Relaxed structures: KMgF3

In KMgF3, one K atom in 7 was replaced by Na, Rb or Cs. All runs used one cell of 35 atoms, in which the atoms and the lattice relaxed.

Na substituting for K in KMgF3 (Pm-3m), 1 in 7, relaxed in r2SCAN (VASP):
{"group": "R-3", "cell": {"a": 14.807, "c": 6.856}, "sites": [["F", "9d", 0, 0.5, 0.5], ["F", "18f", 0.0235, 0.1178, 0.8306], ["F", "18f", 0.0236, 0.6185, 0.8345], ["F", "18f", 0.0704, 0.8589, 0.5004], ["K", "18f", 0.0475, 0.2377, 0.1668], ["Mg", "3a", 0, 0, 0], ["Mg", "18f", 0.0474, 0.2373, 0.6661], ["Na", "3b", 0, 0, 0.5]]}

Na substituting for K in KMgF3 (Pm-3m), 1 in 7, relaxed in PBE (GPAW):
{"group": "R-3", "cell": {"a": 15.106, "c": 6.997}, "sites": [["F", "9d", 0, 0.5, 0.5], ["F", "18f", 0.0234, 0.1179, 0.8309], ["F", "18f", 0.0236, 0.6184, 0.8346], ["F", "18f", 0.0704, 0.8588, 0.5005], ["K", "18f", 0.0474, 0.2376, 0.167], ["Mg", "3a", 0, 0, 0], ["Mg", "18f", 0.0474, 0.2373, 0.6661], ["Na", "3b", 0, 0, 0.5]]}

Rb substituting for K in KMgF3 (Pm-3m), 1 in 7, relaxed in r2SCAN (VASP):
{"group": "R-3", "cell": {"a": 14.902, "c": 6.899}, "sites": [["F", "9d", 0, 0.5, 0.5], ["F", "18f", 0.0239, 0.6195, 0.8324], ["F", "18f", 0.0241, 0.1202, 0.8359], ["F", "18f", 0.0723, 0.8557, 0.4997], ["K", "18f", 0.0477, 0.2383, 0.1667], ["Mg", "3a", 0, 0, 0], ["Mg", "18f", 0.0478, 0.2388, 0.6672], ["Rb", "3b", 0, 0, 0.5]]}

Rb substituting for K in KMgF3 (Pm-3m), 1 in 7, relaxed in PBE (GPAW):
{"group": "R-3", "cell": {"a": 15.198, "c": 7.039}, "sites": [["F", "9d", 0, 0.5, 0.5], ["F", "18f", 0.024, 0.6196, 0.8323], ["F", "18f", 0.0241, 0.1201, 0.8357], ["F", "18f", 0.0723, 0.8558, 0.4996], ["K", "18f", 0.0478, 0.2384, 0.1665], ["Mg", "3a", 0, 0, 0], ["Mg", "18f", 0.0478, 0.2388, 0.6672], ["Rb", "3b", 0, 0, 0.5]]}

Cs substituting for K in KMgF3 (Pm-3m), 1 in 7, relaxed in r2SCAN (VASP):
{"group": "R-3", "cell": {"a": 14.978, "c": 6.935}, "sites": [["Cs", "3b", 0, 0, 0.5], ["F", "9d", 0, 0.5, 0.5], ["F", "18f", 0.0241, 0.6203, 0.8309], ["F", "18f", 0.0245, 0.1222, 0.8406], ["F", "18f", 0.0738, 0.8534, 0.4991], ["K", "18f", 0.0477, 0.2386, 0.1668], ["Mg", "3a", 0, 0, 0], ["Mg", "18f", 0.048, 0.24, 0.6682]]}

Cs substituting for K in KMgF3 (Pm-3m), 1 in 7, relaxed in PBE (GPAW):
{"group": "R-3", "cell": {"a": 15.268, "c": 7.073}, "sites": [["Cs", "3b", 0, 0, 0.5], ["F", "9d", 0, 0.5, 0.5], ["F", "18f", 0.0242, 0.6204, 0.8305], ["F", "18f", 0.0245, 0.1219, 0.8397], ["F", "18f", 0.0737, 0.8537, 0.4988], ["K", "18f", 0.0479, 0.2388, 0.1664], ["Mg", "3a", 0, 0, 0], ["Mg", "18f", 0.048, 0.2399, 0.6682]]}
